Relaxed structures: Nb3Ru

Superlattices of Nb3Ru and V3Ru were built with (001) interfaces. Each has n planes of Nb and then n of V, and n was varied. Indices refer to the conventional cell of the ordered crystal (Cmcm). On the cubic axes of the simpler crystal in which Nb and Ru aren't told apart, (001) is of the type {110}. Each stands free: its atoms and lattice relaxed, so the two kinds of layer share one in-plane lattice. The two pure crystals are given unstrained, in the same structure.

Nb3V3Ru2 (Amm2), 1 + 1 superlattice, relaxed in PBEsol (GPAW):
{"group": "Amm2", "cell": {"a": 4.339, "b": 6.211, "c": 8.742}, "sites": [["Nb", "2b", 0.5, 0, 0.8764], ["Nb", "4e", 0.5, 0.2482, 0.1254], ["Ru", "2a", 0, 0, 0.6232], ["Ru", "2b", 0.5, 0, 0.3737], ["V", "2a", 0, 0, 0.125], ["V", "4d", 0, 0.2488, 0.3754]]}

Nb3V3Ru2 (C2/m), 2 + 2 superlattice, relaxed in PBEsol (GPAW):
{"group": "C2/m", "cell": {"a": 8.748, "b": 6.197, "c": 8.683, "beta": 90.05}, "sites": [["Nb", "4i", 0.1237, 0, 0.8646], ["Nb", "8j", 0.125, 0.25, 0.1342], ["Ru", "4i", 0.1249, 0.5, 0.3863], ["Ru", "4i", 0.1264, 0.5, 0.8639], ["V", "4i", 0.1238, 0, 0.3876], ["V", "8j", 0.1249, 0.2473, 0.6153]]}

V3Ru (Cmcm), relaxed in r2SCAN (VASP):
{"group": "Cmcm", "cell": {"a": 5.976, "b": 8.401, "c": 4.208}, "sites": [["Ru", "4c", 0, 0.3734, 0.25], ["V", "4c", 0, 0.1216, 0.75], ["V", "8g", 0.2464, 0.1248, 0.25]]}

V3Ru (Cmcm), relaxed in PBEsol (GPAW):
{"group": "Cmcm", "cell": {"a": 5.942, "b": 8.357, "c": 4.186}, "sites": [["Ru", "4c", 0, 0.374, 0.75], ["V", "4c", 0, 0.1224, 0.25], ["V", "8g", 0.2461, 0.1249, 0.75]]}
